Relaxed structures: CoB

In CoB, every B atom was replaced by C, Al or P. Each began in the structure of CoB, and the atoms and the lattice relaxed within its symmetry.

CoC (Pnma), spin-polarized, unstable to distortion according to a learned potential, relaxed in r2SCAN (VASP):
{"group": "Pnma", "cell": {"a": 6.987, "b": 2.495, "c": 3.813}, "sites": [["C", "4c", 0.0407, 0.25, 0.5747], ["Co", "4c", 0.1588, 0.25, 0.0515]]}

CoAl (Pnma), spin-polarized, unstable to distortion according to a learned potential, relaxed in r2SCAN (VASP):
{"group": "Pnma", "cell": {"a": 4.71, "b": 4.082, "c": 4.951}, "sites": [["Al", "4c", 0.1185, 0.25, 0.6251], ["Co", "4c", 0.0914, 0.25, 0.1303]]}

CoC (Pnma), held on the lattice of CoB, spin-polarized, relaxed in r2SCAN (VASP):
{"group": "Pnma", "cell": {"a": 5.116, "b": 3.044, "c": 3.886}, "sites": [["C", "4c", 0.0572, 0.25, 0.5823], ["Co", "4c", 0.1889, 0.25, 0.03]]}
